Relaxed structures: BaAl2PbO6

In BaAl2PbO6 at 1.5 GPa, every Pb atom was replaced by Ti, Sn or Hf. Each began in the structure of BaAl2PbO6, and the atoms and the lattice relaxed at 1.5 GPa within its symmetry.

BaAl2PbO6 (P4/mmm), at 1.5 GPa, relaxed in AM05 (SIESTA):
{"group": "P4/mmm", "cell": {"a": 3.856, "c": 7.563}, "sites": [["Al", "2g", 0, 0, 0.2547], ["Ba", "1c", 0.5, 0.5, 0], ["O", "1a", 0, 0, 0], ["O", "1b", 0, 0, 0.5], ["O", "4i", 0, 0.5, 0.2652], ["Pb", "1d", 0.5, 0.5, 0.5]]}

BaAl2TiO6 (P4/mmm), at 1.5 GPa, relaxed in r2SCAN (VASP):
{"group": "P4/mmm", "cell": {"a": 3.718, "c": 7.372}, "sites": [["Al", "2g", 0, 0, 0.26], ["Ba", "1c", 0.5, 0.5, 0], ["O", "1a", 0, 0, 0], ["O", "1b", 0, 0, 0.5], ["O", "4i", 0, 0.5, 0.29], ["Ti", "1d", 0.5, 0.5, 0.5]]}

BaAl2TiO6 (P4/mmm), at 1.5 GPa, relaxed in PBEsol (VASP):
{"group": "P4/mmm", "cell": {"a": 3.71, "c": 7.358}, "sites": [["Al", "2g", 0, 0, 0.2588], ["Ba", "1c", 0.5, 0.5, 0], ["O", "1a", 0, 0, 0], ["O", "1b", 0, 0, 0.5], ["O", "4i", 0, 0.5, 0.29], ["Ti", "1d", 0.5, 0.5, 0.5]]}

BaAl2TiO6 (P4/mmm), at 1.5 GPa, relaxed in AM05 (SIESTA):
{"group": "P4/mmm", "cell": {"a": 3.724, "c": 7.385}, "sites": [["Al", "2g", 0, 0, 0.2587], ["Ba", "1c", 0.5, 0.5, 0], ["O", "1a", 0, 0, 0], ["O", "1b", 0, 0, 0.5], ["O", "4i", 0, 0.5, 0.2901], ["Ti", "1d", 0.5, 0.5, 0.5]]}

BaAl2SnO6 (P4/mmm), at 1.5 GPa, relaxed in r2SCAN (VASP):
{"group": "P4/mmm", "cell": {"a": 3.791, "c": 7.36}, "sites": [["Al", "2g", 0, 0, 0.2588], ["Ba", "1c", 0.5, 0.5, 0], ["O", "1a", 0, 0, 0], ["O", "1b", 0, 0, 0.5], ["O", "4i", 0, 0.5, 0.2833], ["Sn", "1d", 0.5, 0.5, 0.5]]}

BaAl2SnO6 (P4/mmm), at 1.5 GPa, relaxed in PBEsol (VASP):
{"group": "P4/mmm", "cell": {"a": 3.788, "c": 7.366}, "sites": [["Al", "2g", 0, 0, 0.2571], ["Ba", "1c", 0.5, 0.5, 0], ["O", "1a", 0, 0, 0], ["O", "1b", 0, 0, 0.5], ["O", "4i", 0, 0.5, 0.2806], ["Sn", "1d", 0.5, 0.5, 0.5]]}

BaAl2SnO6 (P4/mmm), at 1.5 GPa, relaxed in AM05 (SIESTA):
{"group": "P4/mmm", "cell": {"a": 3.809, "c": 7.416}, "sites": [["Al", "2g", 0, 0, 0.2568], ["Ba", "1c", 0.5, 0.5, 0], ["O", "1a", 0, 0, 0], ["O", "1b", 0, 0, 0.5], ["O", "4i", 0, 0.5, 0.2791], ["Sn", "1d", 0.5, 0.5, 0.5]]}

BaAl2HfO6 (P4/mmm), at 1.5 GPa, relaxed in r2SCAN (VASP) (doubtful):
{"group": "P4/mmm", "cell": {"a": 3.727, "c": 7.419}, "sites": [["Al", "2g", 0, 0, 0.2588], ["Ba", "1c", 0.5, 0.5, 0], ["Hf", "1d", 0.5, 0.5, 0.5], ["O", "1a", 0, 0, 0], ["O", "1b", 0, 0, 0.5], ["O", "4i", 0, 0.5, 0.2892]]}

BaAl2HfO6 (P4/mmm), at 1.5 GPa, relaxed in PBEsol (VASP):
{"group": "P4/mmm", "cell": {"a": 3.718, "c": 7.408}, "sites": [["Al", "2g", 0, 0, 0.2577], ["Ba", "1c", 0.5, 0.5, 0], ["Hf", "1d", 0.5, 0.5, 0.5], ["O", "1a", 0, 0, 0], ["O", "1b", 0, 0, 0.5], ["O", "4i", 0, 0.5, 0.2889]]}

BaAl2HfO6 (P4/mmm), at 1.5 GPa, relaxed in AM05 (SIESTA):
{"group": "P4/mmm", "cell": {"a": 3.735, "c": 7.435}, "sites": [["Al", "2g", 0, 0, 0.2573], ["Ba", "1c", 0.5, 0.5, 0], ["Hf", "1d", 0.5, 0.5, 0.5], ["O", "1a", 0, 0, 0], ["O", "1b", 0, 0, 0.5], ["O", "4i", 0, 0.5, 0.2886]]}
